Crystal record: MgSnNb2O8 (Amm2)

This crystal was modelled from MgSiV2O8 (Amm2; itself made from PVO4 by substitution) by replacing Si by Sn, then replacing V by Nb.

How was it computed?
Quantum ESPRESSO relaxed the cell in PBE, with GBRV 1.5 ultrasoft PBE pseudopotentials, cutoffs of 60 Ry for the orbitals and 480 Ry for the density, and Gaussian smearing of 0.02 eV. That geometry also served for the hybrid HSE06 (VASP). A copy was also relaxed with the machine-learned potential SevenNet-l3i5.

Computing times, on virtual CPUs of a shared server
Method | k-points | One run
PBE (Quantum ESPRESSO) | 4×5×5 | 2.5 min on 6 CPUs
HSE06 (VASP) | 2×3×3 | not given
SevenNet-l3i5 | n/a | under 1 s on 1 CPU
One run is the wall time to compute the 12-atom cell from scratch, at fixed geometry with those k-points, plus any analysis of its bands, orbitals and charges, which differs between methods.

A machine-learned potential finds that this structure, once disturbed, distorts and gains at least 112 meV per atom.

Where are the atoms?
The crystal is orthorhombic (Amm2). Its primitive cell in extended XYZ format, in Å:
12
Lattice="6.3794 0 0 0 2.8447 4.6888 0 -2.8447 4.6888" pbc="T T T"
O 3.19 1.314 4.841
O 0 1.356 4.551
O 0 -1.356 4.551
O 3.19 -1.314 4.841
O 1.737 0 2.814
O 1.482 0 6.617
O 4.643 0 2.814
O 4.898 0 6.617
Mg 3.19 0 1.502
Sn 0 0 7.861
Nb 1.673 0 4.629
Nb 4.706 0 4.629

What is known of its stability?
At 0 K, SevenNet-l3i5 finds it unstable, with imaginary vibration at the zone centre (down to 150i cm⁻¹).

What does the calculation predict?
Band gap (eV): PBE gives 2.05, HSE06 gives 3.32
Formation energy (eV/atom): PBE gives −2.212
Volume per atom (Å³): PBE gives 14.18, SevenNet-l3i5 gives 14.42
Harmonic-mean electron mass (m_e): PBE gives 1.177

In PBE the gap is indirect; the valence edge is mainly O p; the conduction edge is mainly Nb d. mBJ in the program VASP has no result, as it failed a test of convergence.